Relaxed structures: BaNiO3

In BaNiO3, one Ba atom in 6 was replaced by Ti or Er. All runs used one cell of 30 atoms, in which the atoms and the lattice relaxed.

BaNiO3 (P63mc), relaxed in PBEsol+U (our DFT code):
{"group": "P6_3mc", "cell": {"a": 5.59, "c": 4.787}, "sites": [["Ba", "2b", "1/3", "2/3", 0.0184], ["Ni", "2a", 0, 0, 0.2348], ["O", "6c", 0.1485, 0.2971, 0.4843]]}

Ti substituting for Ba in BaNiO3 (P63mc), 1 in 6, spin-polarized, relaxed in PBEsol (VASP):
{"group": "R3", "cell": {"a": 9.62, "c": 14.639}, "sites": [["Ba", "3a", 0, 0, 0.3121], ["Ba", "3a", 0, 0, 0.9782], ["Ba", "9b", 0.0161, 0.682, 0.8111], ["Ni", "9b", 0.0123, 0.3352, 0.4251], ["Ni", "9b", 0.0248, 0.3464, 0.2603], ["O", "9b", 0.0163, 0.4727, 0.6713], ["O", "9b", 0.0228, 0.5058, 0.0122], ["O", "9b", 0.0755, 0.5182, 0.3395], ["O", "9b", 0.1417, 0.4727, 0.8394], ["O", "9b", 0.1533, 0.4512, 0.518], ["O", "9b", 0.1724, 0.038, 0.5233], ["Ti", "3a", 0, 0, 0.5965]]}

Ti substituting for Ba in BaNiO3 (P63mc), 1 in 6, spin-polarized, relaxed in PBEsol+U (our DFT code) (doubtful: this method may have relaxed the cell to another structure than the given one):
{"group": "R3", "cell": {"a": 9.718, "c": 14.867}, "sites": [["Ba", "3a", 0, 0, 0.6246], ["Ba", "3a", 0, 0, 0.9719], ["Ba", "9b", 0.0255, 0.6753, 0.4639], ["Ni", "9b", 0.0057, 0.3574, 0.7626], ["Ni", "9b", 0.038, 0.3588, 0.93], ["O", "9b", 0.0327, 0.4668, 0.34], ["O", "9b", 0.0355, 0.514, 0.678], ["O", "9b", 0.0845, 0.2143, 0.3401], ["O", "9b", 0.1335, 0.4577, 0.5104], ["O", "9b", 0.1611, 0.4224, 0.1901], ["O", "9b", 0.1769, 0.0536, 0.191], ["Ti", "3a", 0, 0, 0.2728]]}

Ti substituting for Ba in BaNiO3 (P63mc), 1 in 6, spin-polarized, relaxed in r2SCAN (our DFT code) (doubtful):
{"group": "R3", "cell": {"a": 9.716, "c": 14.603}, "sites": [["Ba", "3a", 0, 0, 0.3151], ["Ba", "3a", 0, 0, 0.9876], ["Ba", "9b", 0.0057, 0.6536, 0.4845], ["Ni", "9b", 0.0061, 0.3338, 0.4243], ["Ni", "9b", 0.0172, 0.3426, 0.26], ["O", "9b", 0.005, 0.1931, 0.1732], ["O", "9b", 0.0079, 0.4737, 0.6698], ["O", "9b", 0.0114, 0.4946, 0.0116], ["O", "9b", 0.0392, 0.5021, 0.3387], ["O", "9b", 0.1472, 0.4588, 0.5149], ["O", "9b", 0.1682, 0.0239, 0.5219], ["Ti", "3a", 0, 0, 0.5879]]}

Ti substituting for Ba in BaNiO3 (P63mc), 1 in 6, spin-polarized, relaxed in LDA (SIESTA) (doubtful):
{"group": "R3", "cell": {"a": 9.472, "c": 14.37}, "sites": [["Ba", "3a", 0, 0, 0.3193], ["Ba", "3a", 0, 0, 0.9936], ["Ba", "9b", 0.005, 0.6573, 0.4888], ["Ni", "9b", 0.0088, 0.3377, 0.4235], ["Ni", "9b", 0.0147, 0.3418, 0.2583], ["O", "9b", 0.0012, 0.4934, 0.0093], ["O", "9b", 0.0034, 0.4748, 0.6712], ["O", "9b", 0.0038, 0.1889, 0.1719], ["O", "9b", 0.0373, 0.5061, 0.3374], ["O", "9b", 0.1506, 0.47, 0.5143], ["O", "9b", 0.1639, 0.0136, 0.5192], ["Ti", "3a", 0, 0, 0.5927]]}
